Relaxed structures: Pb3O4

In Pb3O4, every Pb atom was replaced by Si, Ge or Sn. Each began in the structure of Pb3O4, and the atoms and the lattice relaxed within its symmetry.

Pb3O4 (Pbam), relaxed in AM05 (SIESTA):
{"group": "Pbam", "cell": {"a": 6.695, "b": 10.098, "c": 3.496}, "sites": [["O", "4g", 0.1479, 0.1943, 0], ["O", "4h", 0.1757, 0.9156, 0.5], ["Pb", "2a", 0, 0, 0], ["Pb", "4h", 0.0444, 0.6912, 0.5]]}

Si3O4 (Pbam), relaxed in AM05 (SIESTA):
{"group": "Pbam", "cell": {"a": 6.799, "b": 7.927, "c": 2.618}, "sites": [["O", "4g", 0.2366, 0.115, 0], ["O", "4h", 0.0866, 0.8705, 0.5], ["Si", "2a", 0, 0, 0], ["Si", "4h", 0.0826, 0.6351, 0.5]]}

Ge3O4 (Pbam), relaxed in AM05 (SIESTA):
{"group": "Pbam", "cell": {"a": 7.482, "b": 8.298, "c": 2.956}, "sites": [["Ge", "2a", 0, 0, 0], ["Ge", "4h", 0.1604, 0.6577, 0.5], ["O", "4g", 0.1585, 0.1811, 0], ["O", "4h", 0.1377, 0.908, 0.5]]}

Sn3O4 (Pbam), relaxed in AM05 (SIESTA) (doubtful: it relaxed to a cell whose proportions differ from the given one's by over 8%):
{"group": "Pbam", "cell": {"a": 7.05, "b": 9.565, "c": 3.305}, "sites": [["O", "4g", 0.1597, 0.1846, 0], ["O", "4h", 0.1421, 0.9018, 0.5], ["Sn", "2a", 0, 0, 0], ["Sn", "4h", 0.0357, 0.3112, 0.5]]}

Sn3O4 (Pbam), held on the lattice of Pb3O4, relaxed in r2SCAN (our DFT code):
{"group": "Pbam", "cell": {"a": 6.953, "b": 9.947, "c": 3.449}, "sites": [["O", "4g", 0.1505, 0.1796, 0], ["O", "4h", 0.138, 0.9081, 0.5], ["Sn", "2a", 0, 0, 0], ["Sn", "4h", 0.0654, 0.303, 0.5]]}

Sn3O4 (Pbam), held on the lattice of Pb3O4, relaxed in PBEsol (our DFT code):
{"group": "Pbam", "cell": {"a": 6.798, "b": 9.932, "c": 3.445}, "sites": [["O", "4g", 0.1514, 0.1815, 0], ["O", "4h", 0.1412, 0.9072, 0.5], ["Sn", "2a", 0, 0, 0], ["Sn", "4h", 0.0463, 0.3017, 0.5]]}

Sn3O4 (Pbam), held on the lattice of Pb3O4, relaxed in AM05 (SIESTA):
{"group": "Pbam", "cell": {"a": 6.695, "b": 10.097, "c": 3.496}, "sites": [["O", "4g", 0.1497, 0.1835, 0], ["O", "4h", 0.1472, 0.9084, 0.5], ["Sn", "2a", 0, 0, 0], ["Sn", "4h", 0.0147, 0.2975, 0.5]]}
